Relaxed structures from a DFT study of Cd on B's site in BN (P63/mmc)

They can include metastable forms and reference structures, such as a clean host or a free molecule. Learned potentials proposed many of the starting structures, and made any amorphous part.

A periodic cell (B47CdN48, charge -1), relaxed in DD-RSH-CAM:
96
Lattice="3.7508 -6.4965 6.5286 -7.5016 0 6.5286 -5.001 -8.662 0" pbc="T T T"
N -2.495 -5.781 1.728
B -1.261 -5.059 1.695
B -3.765 -5.01 1.693
N -1.253 -3.613 1.712
B -0.005 -2.881 1.717
N -6.403 -8.024 1.755
B -2.455 -7.257 1.828
N -3.745 -3.571 1.788
B -2.508 -2.886 1.769
N -2.536 -1.471 1.789
N 0.004 -1.454 1.793
B -1.297 -0.735 1.802
B -3.695 -9.409 1.861
N -3.59 -8.034 2.003
B -3.756 -12.267 4.832
N -2.503 -11.547 4.804
N 1.247 -5.053 4.803
N -5 -11.55 4.892
B -7.498 -10.105 4.902
B -5.001 -10.102 4.897
B -2.506 -10.098 4.868
N -8.752 -9.383 4.881
N -6.251 -9.383 4.91
N -3.751 -9.384 4.908
N -1.252 -9.382 4.885
B -8.743 -7.941 4.85
B -6.247 -7.937 4.883
B -3.756 -7.936 4.881
B -1.256 -7.937 4.903
N -7.502 -7.216 4.884
N -5.002 -7.216 4.92
N -2.5 -7.215 4.921
N -0.001 -7.217 4.886
B -7.501 -5.774 4.875
B -5.002 -5.778 4.895
B -2.504 -5.775 4.911
B -0.008 -5.775 4.87
N -6.253 -5.051 4.895
N -3.752 -5.051 4.916
N -1.251 -5.052 4.909
B -6.252 -3.611 4.883
B -3.75 -3.611 4.906
B -1.251 -3.608 4.905
N -5.002 -2.887 4.897
N -2.5 -2.887 4.92
B -4.994 -1.448 4.859
Cd -1.141 -13.866 7.028
N -1.251 -12.078 8.039
B -7.494 -11.558 8.147
B -6.238 -9.39 8.149
N -6.232 -7.944 8.15
B -5 -7.212 8.145
N -5.011 -5.772 8.146
B -3.761 -5.059 8.139
N -3.742 -3.626 8.148
B -3.789 -13.744 8.229
N -6.254 -12.273 8.152
N -3.756 -12.271 8.152
B -4.988 -11.559 8.153
B -2.495 -11.501 8.156
N -7.481 -10.118 8.158
N -4.999 -10.107 8.158
B -8.728 -9.401 8.22
B -3.761 -9.364 8.195
N -8.689 -7.957 8.242
N -3.761 -7.925 8.171
N -1.271 -7.931 8.227
B -7.475 -7.223 8.182
B -2.51 -7.215 8.18
N -7.498 -5.778 8.185
N -2.524 -5.775 8.163
N -0.061 -5.779 8.237
B -1.276 -5.054 8.178
B -6.261 -5.049 8.163
N -6.25 -3.613 8.188
B -4.988 -2.91 8.186
N -9.96 -10.155 8.252
N -2.526 -10.053 8.253
B -1.257 -9.37 8.264
B -0.019 -7.22 8.262
B -7.48 -14.448 11.251
N -8.752 -13.716 11.259
N -6.249 -13.713 11.315
B -6.249 -12.266 11.336
B -8.755 -12.245 11.278
N -7.502 -11.545 11.316
B -3.753 -7.946 11.339
N -5.004 -7.221 11.32
N -2.5 -7.221 11.318
B -5.025 -5.785 11.269
N -5.004 -11.547 11.388
B -7.506 -10.099 11.382
B -5.004 -10.105 11.395
N -6.254 -9.382 11.399
N -3.754 -9.382 11.394
B -6.259 -7.941 11.385
